Relaxed structures: C2H6Hg2O6S2

Hydrostatic pressure was applied to C2H6Hg2O6S2. The atoms and the lattice relaxed at each pressure.

C2H6Hg2O6S2 (C2/c), relaxed in r2SCAN+D3(BJ) (doubtful):
{"group": "C2/c", "cell": {"a": 14.538, "b": 8.46, "c": 8.827, "beta": 125.1}, "sites": [["C", "8f", 0.1258, 0.1909, 0.2598], ["H", "8f", 0.0442, 0.2062, 0.1287], ["H", "8f", 0.1169, 0.1411, 0.3645], ["H", "8f", 0.1723, 0.3013, 0.3084], ["Hg", "8f", 0.1034, 0.334, 0.8146], ["O", "8f", 0.1379, 0.0886, 0.6494], ["O", "8f", 0.1855, 0.463, 0.6009], ["O", "8f", 0.2181, 0.1314, 0.0851], ["S", "8f", 0.2038, 0.0553, 0.2255]]}

C2H6Hg2O6S2 (C2/c), relaxed in rVV10:
{"group": "C2/c", "cell": {"a": 14.731, "b": 8.528, "c": 8.924, "beta": 125.57}, "sites": [["C", "8f", 0.1228, 0.1891, 0.257], ["H", "8f", 0.0403, 0.2013, 0.1259], ["H", "8f", 0.1165, 0.1408, 0.3645], ["H", "8f", 0.1683, 0.3003, 0.3017], ["Hg", "8f", 0.1045, 0.3381, 0.815], ["O", "8f", 0.1348, 0.0927, 0.6468], ["O", "8f", 0.1868, 0.4645, 0.6018], ["O", "8f", 0.214, 0.1285, 0.0804], ["S", "8f", 0.2009, 0.0526, 0.223]]}

C2H6Hg2O6S2 (C2/c), at 1.5 GPa, relaxed in r2SCAN+D3(BJ):
{"group": "C2/c", "cell": {"a": 14.383, "b": 8.177, "c": 8.712, "beta": 125.28}, "sites": [["C", "8f", 0.1227, 0.2002, 0.2587], ["H", "8f", 0.0409, 0.222, 0.1257], ["H", "8f", 0.112, 0.1484, 0.3625], ["H", "8f", 0.1734, 0.311, 0.3129], ["Hg", "8f", 0.1039, 0.3437, 0.8141], ["O", "8f", 0.13, 0.091, 0.6457], ["O", "8f", 0.189, 0.4628, 0.6037], ["O", "8f", 0.2126, 0.1311, 0.0778], ["S", "8f", 0.1981, 0.0567, 0.2209]]}

C2H6Hg2O6S2 (C2/c), at 1.5 GPa, relaxed in rVV10:
{"group": "C2/c", "cell": {"a": 14.58, "b": 8.247, "c": 8.806, "beta": 125.84}, "sites": [["C", "8f", 0.1194, 0.1978, 0.2551], ["H", "8f", 0.036, 0.2139, 0.1222], ["H", "8f", 0.1127, 0.1483, 0.3637], ["H", "8f", 0.1679, 0.3107, 0.3027], ["Hg", "8f", 0.1046, 0.3473, 0.8123], ["O", "8f", 0.1281, 0.0958, 0.6443], ["O", "8f", 0.1896, 0.4627, 0.6042], ["O", "8f", 0.2082, 0.1278, 0.0723], ["S", "8f", 0.1956, 0.0542, 0.2185]]}

C2H6Hg2O6S2 (C2/c), at 3 GPa, relaxed in r2SCAN+D3(BJ):
{"group": "C2/c", "cell": {"a": 14.255, "b": 7.988, "c": 8.621, "beta": 125.49}, "sites": [["C", "8f", 0.1211, 0.2053, 0.2584], ["H", "8f", 0.0393, 0.2336, 0.1244], ["H", "8f", 0.1086, 0.1512, 0.361], ["H", "8f", 0.1757, 0.315, 0.3187], ["Hg", "8f", 0.1041, 0.3514, 0.8116], ["O", "8f", 0.1241, 0.094, 0.6418], ["O", "8f", 0.191, 0.4641, 0.6073], ["O", "8f", 0.2078, 0.13, 0.0706], ["S", "8f", 0.1939, 0.0565, 0.2164]]}

C2H6Hg2O6S2 (C2/c), at 3 GPa, relaxed in rVV10:
{"group": "C2/c", "cell": {"a": 14.459, "b": 8.068, "c": 8.705, "beta": 126.17}, "sites": [["C", "8f", 0.1183, 0.2036, 0.2554], ["H", "8f", 0.0344, 0.2258, 0.1209], ["H", "8f", 0.1104, 0.1521, 0.3636], ["H", "8f", 0.1707, 0.3157, 0.3084], ["Hg", "8f", 0.1044, 0.3544, 0.8078], ["O", "8f", 0.1224, 0.0978, 0.641], ["O", "8f", 0.1911, 0.463, 0.6071], ["O", "8f", 0.2032, 0.1271, 0.0649], ["S", "8f", 0.1916, 0.0548, 0.2143]]}

C2H6Hg2O6S2 (C2/c), at 4.5 GPa, relaxed in r2SCAN+D3(BJ):
{"group": "C2/c", "cell": {"a": 14.154, "b": 7.848, "c": 8.536, "beta": 125.79}, "sites": [["C", "8f", 0.1204, 0.2085, 0.2593], ["H", "8f", 0.0389, 0.2437, 0.1243], ["H", "8f", 0.1061, 0.1521, 0.36], ["H", "8f", 0.1789, 0.3163, 0.3261], ["Hg", "8f", 0.1037, 0.3575, 0.8067], ["O", "8f", 0.1193, 0.0965, 0.6379], ["O", "8f", 0.1922, 0.466, 0.6104], ["O", "8f", 0.2035, 0.1291, 0.0639], ["S", "8f", 0.1905, 0.056, 0.2123]]}

C2H6Hg2O6S2 (C2/c), at 4.5 GPa, relaxed in rVV10:
{"group": "C2/c", "cell": {"a": 14.357, "b": 7.928, "c": 8.609, "beta": 126.54}, "sites": [["C", "8f", 0.1187, 0.207, 0.2587], ["H", "8f", 0.0356, 0.2392, 0.1229], ["H", "8f", 0.1076, 0.1513, 0.3629], ["H", "8f", 0.1766, 0.3157, 0.3221], ["Hg", "8f", 0.1034, 0.3608, 0.8002], ["O", "8f", 0.1168, 0.0995, 0.6356], ["O", "8f", 0.1921, 0.4662, 0.6107], ["O", "8f", 0.1984, 0.1274, 0.0579], ["S", "8f", 0.1881, 0.0545, 0.2097]]}

C2H6Hg2O6S2 (C2/c), at 6 GPa, relaxed in rVV10:
{"group": "C2/c", "cell": {"a": 14.171, "b": 7.822, "c": 8.497, "beta": 126.37}, "sites": [["C", "8f", 0.1193, 0.209, 0.9772], ["H", "8f", 0.0372, 0.2503, 0.95], ["H", "8f", 0.1048, 0.15, 0.848], ["H", "8f", 0.1817, 0.3139, 0.0289], ["Hg", "8f", 0.1012, 0.3665, 0.4131], ["O", "8f", 0.1127, 0.1011, 0.5948], ["O", "8f", 0.1926, 0.4689, 0.7717], ["O", "8f", 0.1937, 0.1284, 0.3371], ["S", "8f", 0.1852, 0.0545, 0.1652]]}
